Relaxed structures from a DFT study of interstitial Ta in Ga2O3 (C2/m)

They can include metastable forms and reference structures, such as a clean host or a free molecule. Learned potentials proposed many of the starting structures, and made any amorphous part.

A periodic cell (Ga32O48Ta, charge +2, net moment 1 μB), relaxed in DD-RSH-CAM:
81
Lattice="7.5168 1.5199 -5.6385 -6.1282 7.5993 -0.0024 4.7396 7.5993 5.6432" pbc="T T T"
O 3.395 6.093 -5.256
Ga 5.271 3.081 -4.639
Ga 5.312 6.069 -4.57
O 7.159 3.029 -4.294
O 1.048 7.561 -4.309
Ga 1.99 9.1 -4.127
Ga 8.107 4.559 -4.013
Ga 2.003 6.034 -4.034
O 4.886 1.495 -3.612
O 5.038 4.541 -3.386
O 4.982 7.567 -3.419
O 2.617 9.097 -2.429
O 2.47 6.047 -2.263
O 2.479 12.146 -2.253
O 8.585 7.597 -2.196
O 2.549 3.027 -2.122
Ga -0.989 9.085 -1.903
Ga 5.539 7.545 -1.691
Ga 5.541 10.653 -1.705
Ga 5.408 4.497 -1.609
Ga -0.727 6.115 -1.635
O 0.271 4.593 -1.384
O 6.4 12.212 -1.372
O 6.418 5.996 -1.328
Ga 2.332 7.594 -1.278
O 0.209 7.734 -1.303
O 6.419 9.102 -1.333
O 0.199 10.459 -1.291
Ga 2.376 10.595 -1.275
Ga 8.307 6.045 -1.055
Ga 2.11 1.521 -1.017
Ga 2.165 4.582 -1.038
Ga 8.298 9.06 -0.936
O 4.028 4.582 -0.356
O -2.084 6.085 -0.358
O 4.151 7.575 -0.419
O 10.214 9.058 -0.38
O 4.148 10.612 -0.415
O 4.053 13.64 -0.382
O -1.943 9.119 -0.29
O 2.102 9.087 -0.066
O 2.03 6.129 0.332
O 8.146 7.545 0.348
O -4.123 7.624 0.306
O 1.977 3.017 0.377
O 2.025 12.102 0.372
Ta 0.216 9.158 0.482
O 8.138 10.705 0.498
Ga 4.212 9.099 0.791
Ga 3.895 6.082 0.988
Ga 3.863 12.172 1.044
Ga 3.917 15.149 0.958
Ga -2.352 7.543 1.088
Ga -2.387 10.717 1.12
O -0.367 7.567 1.316
O -0.444 10.748 1.293
O -0.298 4.594 1.361
O 5.785 6.123 1.421
O 5.923 9.106 1.426
O 5.751 12.101 1.409
Ga 0.723 6.077 1.661
Ga 6.881 7.573 1.696
Ga 0.67 12.195 1.669
Ga 6.834 10.659 1.758
O 3.507 4.642 2.222
O 3.434 7.812 2.163
O -2.522 9.126 2.192
O 3.475 10.508 2.22
O 3.596 13.689 2.22
Ga 1.994 9.23 2.268
O 1.111 12.142 3.437
O 1.212 15.239 3.459
O 1.169 9.134 3.822
Ga 4.018 7.613 3.962
Ga 4.031 10.678 4.033
Ga -2.105 12.199 3.978
O -1.102 13.718 4.217
O 4.989 9.135 4.258
Ga 0.82 13.682 4.552
Ga 0.743 10.701 4.738
O 2.708 10.697 5.337

A periodic cell (Ga32O48Ta, charge +4, atomic moments summing to 0.8 μB), relaxed in r2SCAN:
81
Lattice="7.5168 1.5199 -5.6385 -6.1282 7.5993 -0.0024 4.7396 7.5993 5.6432" pbc="T T T"
O 3.387 6.076 -5.296
Ga 5.282 3.059 -4.709
Ga 5.266 6.041 -4.582
O 7.143 3.013 -4.251
O 1.032 7.582 -4.26
Ga 8.105 4.551 -4.004
Ga 2.022 6.051 -4.03
Ga 2.014 9.104 -4.013
O 4.777 1.497 -3.659
O 4.944 4.497 -3.426
O 4.853 7.519 -3.392
O 2.532 6.052 -2.263
O 2.564 9.114 -2.257
O 2.55 12.159 -2.259
O 8.629 7.615 -2.223
O 2.663 3.027 -2.138
Ga -1.015 9.099 -1.953
Ga 5.507 7.511 -1.695
Ga 5.513 10.656 -1.725
Ga 5.37 4.487 -1.644
Ga -0.75 6.121 -1.639
O 0.299 4.62 -1.398
O 6.393 12.213 -1.409
O 6.418 5.968 -1.346
O 0.197 7.752 -1.277
O 6.371 9.085 -1.328
O 0.198 10.465 -1.277
Ga 2.284 7.556 -1.191
Ga 2.307 10.665 -1.166
Ga 2.195 4.575 -1.071
Ga 8.318 6.066 -1.091
Ga 2.164 1.524 -1.003
Ga 8.272 9.083 -0.998
O 4.136 7.597 -0.386
O 10.205 9.099 -0.433
O 4.144 10.619 -0.395
O 4.066 13.633 -0.368
O 4.039 4.6 -0.325
O -2.072 6.073 -0.321
O -1.96 9.135 -0.31
O 2.018 9.12 0.232
O 2.013 6.189 0.319
O 8.151 7.524 0.303
O -4.149 7.619 0.344
O 8.137 10.684 0.338
O 2.022 12.059 0.349
O 1.961 3.044 0.355
Ta 0.049 9.14 0.475
Ga 4.369 9.117 0.761
Ga 3.914 15.153 0.932
Ga 3.911 6.109 1.004
Ga 3.891 12.175 1.045
Ga -2.401 7.491 1.135
Ga -2.428 10.765 1.157
O -0.343 4.574 1.359
O 5.803 6.145 1.433
O -0.423 7.545 1.383
O -0.458 10.745 1.364
O 5.78 12.096 1.416
O 6.023 9.115 1.477
Ga 0.699 6.054 1.645
Ga 6.966 7.561 1.725
Ga 6.941 10.687 1.734
Ga 0.676 12.21 1.659
O 3.438 4.696 2.237
O 3.517 7.79 2.179
O -2.579 9.127 2.175
Ga 2.17 9.16 2.191
O 3.521 10.511 2.207
O 3.545 13.689 2.214
O 1.189 12.144 3.41
O 1.026 9.122 3.548
O 1.303 15.228 3.495
Ga 4.089 7.614 3.996
Ga 4.079 10.693 4.027
Ga -2.111 12.205 3.979
O -1.067 13.699 4.229
O 5.042 9.151 4.259
Ga 0.751 10.687 4.635
Ga 0.835 13.665 4.571
O 2.696 10.659 5.268
